Crystal record: Mn2Pt2PdNi (P4mm)

Mn2Pt2PdNi was built from Co2Pt2PdNi (P4mm; itself made from CoPt by substitution) by replacing Co by Mn.

Structure relaxed by PBEsol in the program VASP. Relaxed separately: the machine-learned potential PET-OMat-S and SCAN+rVV10 (VASP).

Computing times, on virtual CPUs of a shared Intel Xeon server
Method | k-points | One run
PBEsol (VASP) | 15×15×4 | not given
SCAN+rVV10 (VASP) | 15×15×4 | not given
PET-OMat-S | n/a | under 1 s on 1 CPU
PBEsol+DMFT (w2dynamics) | 16×16×4 | 14 min on 16 CPUs
One run is the wall time to compute the 6-atom cell from scratch, at fixed geometry with those k-points, plus any analysis of its bands, orbitals and charges, which differs between methods. DMFT's k-points and times are for primitive cells, which can have fewer atoms, and one run covers its bands and all the iterations of its loop.

The formation energy's elemental references include antiferromagnetic fcc Mn. The anisotropy is the energy with the spins across an axis, as a mean over such directions, less that with them along it. Here that axis is the crystal's main axis of symmetry. It is the spin-orbit part alone, with no dipolar or shape energy, for a perfectly ordered crystal at 0 K, from the magnetic force theorem on a finer k-mesh than the one listed (in the first method, 23×23×6). In tests on 17 metals, PBEsol gave the measured sign for 16, but came within a factor of two for only 10. SCAN+rVV10 is the meta-GGA SCAN with nonlocal correlation for dispersion forces. The spins were started parallel, and another order may lie lower.

Formation energy (eV/atom): PBEsol gives −0.133, PET-OMat-S gives −0.228
Spin moment per atom (μB): PBEsol gives 1.29, SCAN+rVV10 gives 1.71
Volume per atom (Å³): PBEsol gives 13.70, PET-OMat-S gives 14.37
Magnetocrystalline anisotropy (positive for an easy axis), in meV/atom: PBEsol gives 0.513

It has no band gap in PBEsol, and the states at the Fermi level are mainly Ni d, Mn d and Pt d. LDA in the program GPAW disagrees on the spin moment per atom, giving 0.62 μB. Dynamical mean-field theory (PBEsol+DMFT in w2dynamics; U = 6 eV and J = 0.76 eV on Mn d; U = 8.5 eV and J = 0.93 eV on Ni d; U = 5.1 eV and J = 0.7 eV on Pd d) describes the paramagnet at 600 K. Such results depend on U and J. The paramagnet is a bad metal, in which d electrons of Mn scatter too strongly to form quasiparticles, so it has no mass enhancement. It has unscreened d moments of up to 3.9 μB.

At 0 K, PET-OMat-S finds no imaginary vibration in a supercell of 24 atoms.

The crystal is tetragonal (P4mm). Its primitive cell in fractional coordinates:
a, b, c = 2.807, 2.807, 10.436 Å; α, β, γ = 90°, 90°, 90°
Mn 0 0 0.994
Mn 0 0 0.3388
Ni 0 0 0.667
Pd 0.5 0.5 0.8274
Pt 0.5 0.5 0.1658
Pt 0.5 0.5 0.5071